Relaxed structures: La6MnZnN2

Biaxial strain was applied to La6MnZnN2 in the (110) plane. Positive strain is tensile. Indices refer to the conventional cell of the ordered crystal (I4/mmm). On the tetragonal axes of the simpler crystal in which Mn and Zn aren't told apart, (110) is of the type {100}. The atoms and the rest of the lattice relaxed, so that the only stress is the imposed one.

La6MnZnN2 (I4/mmm), -2.4% biaxial strain in the (110) plane, spin-polarized, relaxed in PBEsol:
{"group": "Fmmm", "cell": {"a": 7.39, "b": 7.728, "c": 15.782}, "sites": [["La", "8i", 0, 0, 0.2523], ["La", "16j", 0.25, 0.25, 0.1017], ["Mn", "4b", 0, 0, 0.5], ["N", "8f", 0.25, 0.25, 0.25], ["Zn", "4a", 0, 0, 0]]}

La6MnZnN2 (I4/mmm), -2.4% biaxial strain in the (110) plane, spin-polarized, relaxed in r2SCAN (doubtful):
{"group": "Fmmm", "cell": {"a": 7.569, "b": 7.915, "c": 16.266}, "sites": [["La", "8i", 0, 0, 0.2517], ["La", "16j", 0.25, 0.25, 0.1041], ["Mn", "4b", 0, 0, 0.5], ["N", "8f", 0.25, 0.25, 0.25], ["Zn", "4a", 0, 0, 0]]}

La6MnZnN2 (I4/mmm), -2.4% biaxial strain in the (110) plane, spin-polarized, relaxed in HSE06 (doubtful):
{"group": "Fmmm", "cell": {"a": 7.591, "b": 7.922, "c": 16.494}, "sites": [["La", "8i", 0, 0, 0.2508], ["La", "16j", 0.25, 0.25, 0.1062], ["Mn", "4b", 0, 0, 0.5], ["N", "8f", 0.25, 0.25, 0.25], ["Zn", "4a", 0, 0, 0]]}

La6MnZnN2 (I4/mmm), -1.2% biaxial strain in the (110) plane, spin-polarized, relaxed in PBEsol:
{"group": "Fmmm", "cell": {"a": 7.481, "b": 7.648, "c": 15.977}, "sites": [["La", "8i", 0, 0, 0.2522], ["La", "16j", 0.25, 0.25, 0.1025], ["Mn", "4b", 0, 0, 0.5], ["N", "8f", 0.25, 0.25, 0.25], ["Zn", "4a", 0, 0, 0]]}

La6MnZnN2 (I4/mmm), -1.2% biaxial strain in the (110) plane, spin-polarized, relaxed in r2SCAN (doubtful):
{"group": "Fmmm", "cell": {"a": 7.662, "b": 7.832, "c": 16.466}, "sites": [["La", "8i", 0, 0, 0.2518], ["La", "16j", 0.25, 0.25, 0.1048], ["Mn", "4b", 0, 0, 0.5], ["N", "8f", 0.25, 0.25, 0.25], ["Zn", "4a", 0, 0, 0]]}

La6MnZnN2 (I4/mmm), -1.2% biaxial strain in the (110) plane, spin-polarized, relaxed in HSE06 (doubtful):
{"group": "Fmmm", "cell": {"a": 7.685, "b": 7.847, "c": 16.697}, "sites": [["La", "8i", 0, 0, 0.2507], ["La", "16j", 0.25, 0.25, 0.107], ["Mn", "4b", 0, 0, 0.5], ["N", "8f", 0.25, 0.25, 0.25], ["Zn", "4a", 0, 0, 0]]}

La6MnZnN2 (I4/mmm), +1.2% biaxial strain in the (110) plane, spin-polarized, relaxed in PBEsol:
{"group": "Fmmm", "cell": {"a": 7.498, "b": 7.663, "c": 16.365}, "sites": [["La", "8i", 0, 0, 0.2481], ["La", "16j", 0.25, 0.25, 0.1044], ["Mn", "4a", 0, 0, 0], ["N", "8f", 0.25, 0.25, 0.25], ["Zn", "4b", 0, 0, 0.5]]}

La6MnZnN2 (I4/mmm), +1.2% biaxial strain in the (110) plane, spin-polarized, relaxed in HSE06 (doubtful):
{"group": "Fmmm", "cell": {"a": 7.71, "b": 7.871, "c": 17.102}, "sites": [["La", "8i", 0, 0, 0.2492], ["La", "16j", 0.25, 0.25, 0.1088], ["Mn", "4a", 0, 0, 0], ["N", "8f", 0.25, 0.25, 0.25], ["Zn", "4b", 0, 0, 0.5]]}

La6MnZnN2 (I4/mmm), +2.4% biaxial strain in the (110) plane, spin-polarized, relaxed in PBEsol:
{"group": "Fmmm", "cell": {"a": 7.426, "b": 7.754, "c": 16.559}, "sites": [["La", "8i", 0, 0, 0.2483], ["La", "16j", 0.25, 0.25, 0.1055], ["Mn", "4a", 0, 0, 0], ["N", "8f", 0.25, 0.25, 0.25], ["Zn", "4b", 0, 0, 0.5]]}

La6MnZnN2 (I4/mmm), +2.4% biaxial strain in the (110) plane, spin-polarized, relaxed in HSE06 (doubtful):
{"group": "Fmmm", "cell": {"a": 7.645, "b": 7.965, "c": 17.305}, "sites": [["La", "8i", 0, 0, 0.2492], ["La", "16j", 0.25, 0.25, 0.1099], ["Mn", "4a", 0, 0, 0], ["N", "8f", 0.25, 0.25, 0.25], ["Zn", "4b", 0, 0, 0.5]]}

La6MnZnN2 (I4/mmm), +2.4% biaxial strain in the (110) plane, other dimensions held, spin-polarized, relaxed in PBEsol:
{"group": "Fmmm", "cell": {"a": 7.572, "b": 7.754, "c": 16.559}, "sites": [["La", "8i", 0, 0, 0.2484], ["La", "16j", 0.25, 0.25, 0.1059], ["Mn", "4a", 0, 0, 0], ["N", "8f", 0.25, 0.25, 0.25], ["Zn", "4b", 0, 0, 0.5]]}

La6MnZnN2 (I4/mmm), +2.4% biaxial strain in the (110) plane, other dimensions held, spin-polarized, relaxed in r2SCAN (doubtful):
{"group": "Fmmm", "cell": {"a": 7.755, "b": 7.941, "c": 17.066}, "sites": [["La", "8i", 0, 0, 0.2485], ["La", "16j", 0.25, 0.25, 0.1079], ["Mn", "4a", 0, 0, 0], ["N", "8f", 0.25, 0.25, 0.25], ["Zn", "4b", 0, 0, 0.5]]}

La6MnZnN2 (I4/mmm), +2.4% biaxial strain in the (110) plane, other dimensions held, spin-polarized, relaxed in HSE06 (doubtful):
{"group": "Fmmm", "cell": {"a": 7.778, "b": 7.965, "c": 17.305}, "sites": [["La", "8i", 0, 0, 0.2492], ["La", "16j", 0.25, 0.25, 0.1103], ["Mn", "4a", 0, 0, 0], ["N", "8f", 0.25, 0.25, 0.25], ["Zn", "4b", 0, 0, 0.5]]}
